Relaxed structures: HfZrO4

One point defect at a time was put into HfZrO4: Zr vacancy; Hf-on-Zr antisite. The perfect cell has 48 atoms. Its lattice was held, and the atoms relaxed.

A neutral Zr vacancy in HfZrO4 (P-4m2), 48-atom cell, spin-polarized, relaxed in r2SCAN (VASP):
{"group": "I-42m", "cell": {"a": 10.131, "c": 10.4}, "sites": [["Hf", "16j", 0.006, 0.2494, 0.2519], ["O", "8i", 0.1235, 0.1235, 0.8916], ["O", "8i", 0.1243, 0.1243, 0.4014], ["O", "8i", 0.1256, 0.1256, 0.6549], ["O", "8i", 0.141, 0.141, 0.1542], ["O", "16j", 0.1152, 0.3733, 0.6031], ["O", "16j", 0.1268, 0.3641, 0.8504], ["Zr", "2b", 0, 0, 0.5], ["Zr", "4c", 0, 0.5, 0], ["Zr", "8i", 0.2483, 0.2483, 0.0066]]}

A neutral Zr vacancy in HfZrO4 (P-4m2), 48-atom cell, spin-polarized, relaxed in PBEsol (VASP):
{"group": "I-42m", "cell": {"a": 10.095, "c": 10.308}, "sites": [["Hf", "16j", 0.0032, 0.2478, 0.2499], ["O", "8i", 0.1236, 0.1236, 0.3969], ["O", "8i", 0.1263, 0.1263, 0.8853], ["O", "8i", 0.1266, 0.1266, 0.6486], ["O", "8i", 0.1378, 0.1378, 0.1495], ["O", "16j", 0.1178, 0.3749, 0.6046], ["O", "16j", 0.1276, 0.3675, 0.852], ["Zr", "2b", 0, 0, 0.5], ["Zr", "4c", 0, 0.5, 0], ["Zr", "8i", 0.2475, 0.2475, 0.0034]]}

A neutral Hf-on-Zr antisite in HfZrO4 (P-4m2), 48-atom cell, relaxed in r2SCAN (VASP):
{"group": "I-42m", "cell": {"a": 10.131, "c": 10.4}, "sites": [["Hf", "2a", 0, 0, 0], ["Hf", "16j", 0.0002, 0.2498, 0.2498], ["O", "8i", 0.1238, 0.1238, 0.9014], ["O", "8i", 0.1246, 0.1246, 0.1522], ["O", "8i", 0.1249, 0.1249, 0.4002], ["O", "8i", 0.1253, 0.1253, 0.653], ["O", "16j", 0.1247, 0.375, 0.0998], ["O", "16j", 0.1255, 0.3743, 0.8473], ["Zr", "2b", 0, 0, 0.5], ["Zr", "4c", 0, 0.5, 0], ["Zr", "8i", 0.2496, 0.2496, 0.9998]]}
